Magnetic moments of CaCo3Si6 (Cmcm)

The starting structure is that of BaRu3Sn6 (Cmcm), with Ru replaced by Co, Ba replaced by Ca, and Sn replaced by Si.

VASP relaxed the atoms and the lattice in PBE, with PBE PAW potentials (Si, Ca_pv, Co), a 520 eV cutoff, Gaussian smearing of 0.1 eV and 4×4×7 k-points along the computed cell's own vectors. The spins are collinear and spin–orbit coupling is left out, so no moment has an orbital part. An atom's moment is the part within a sphere round it, so the atoms' moments needn't add up to the cell's.

Computing times, on virtual CPUs of a shared server
Method | k-points | Work | Runs | Total CPU time
PBE (VASP) | 4×4×7 | 1 cell of 20 atoms, relaxed | 5 | 3.2 h
A total includes any relaxation, mostly from another method's geometry, and further runs for band edges, spin states, other properties or references, whose cells and meshes can differ.

The PBE formation energy is against the pure elements, each relaxed by the same method, and has no fitted corrections. In a test on known compounds, such values lay typically 0.05 eV per atom from measured enthalpies, and over 0.18 in one case of ten. It doesn't show whether the crystal is stable against other compounds.

The crystal is orthorhombic (Cmcm). Its 20-atom cell in POSCAR format:
CaCo3Si6
1.0
3.4296 -11.1378 0
3.4296 11.1378 0
0 0 3.8224
Si Ca Co
12 2 6
Direct
0.8656 0.1344 0.75
0.1344 0.8656 0.25
0.2406 0.1388 0.75
0.1388 0.2406 0.25
0.7594 0.8612 0.25
0.8612 0.7594 0.75
0.2499 0.7501 0.75
0.7501 0.2499 0.25
0.4851 0.139 0.75
0.139 0.4851 0.25
0.5149 0.861 0.25
0.861 0.5149 0.75
0.4136 0.5864 0.75
0.5864 0.4136 0.25
0.5919 0.02 0.75
0.02 0.5919 0.25
0.4081 0.98 0.25
0.98 0.4081 0.75
0.9622 0.0378 0.75
0.0378 0.9622 0.25

Spin moments in μB, in the same order of atoms:
PBE: 0.00 0.00 0.00 0.00 0.00 0.00 0.00 0.00 0.00 0.00 0.00 0.00 0.00 0.00 0.00 0.00 0.00 0.00 0.00 0.00

Property | Method and value
Net spin moment of the 20-atom cell | PBE gives 0.00 μB
Formation energy | PBE gives −0.433 eV/atom
Volume | PBE gives 14.60 Å³ per atom

In PBE the state given has no atom with a moment of 0.1 μB or more, and no gap or one of under 0.1 eV. Its spins started with sizes of 2.5 μB on Co. The crystal was first relaxed from a start with parallel spins, and two other patterns of signs were then tried at that geometry. Both ended with much the same moments as the first. An order that wasn't tried may lie lower. The relaxation kept the symmetry of the atoms and their starting spins. Any distortions of under 0.02 Å were then averaged out.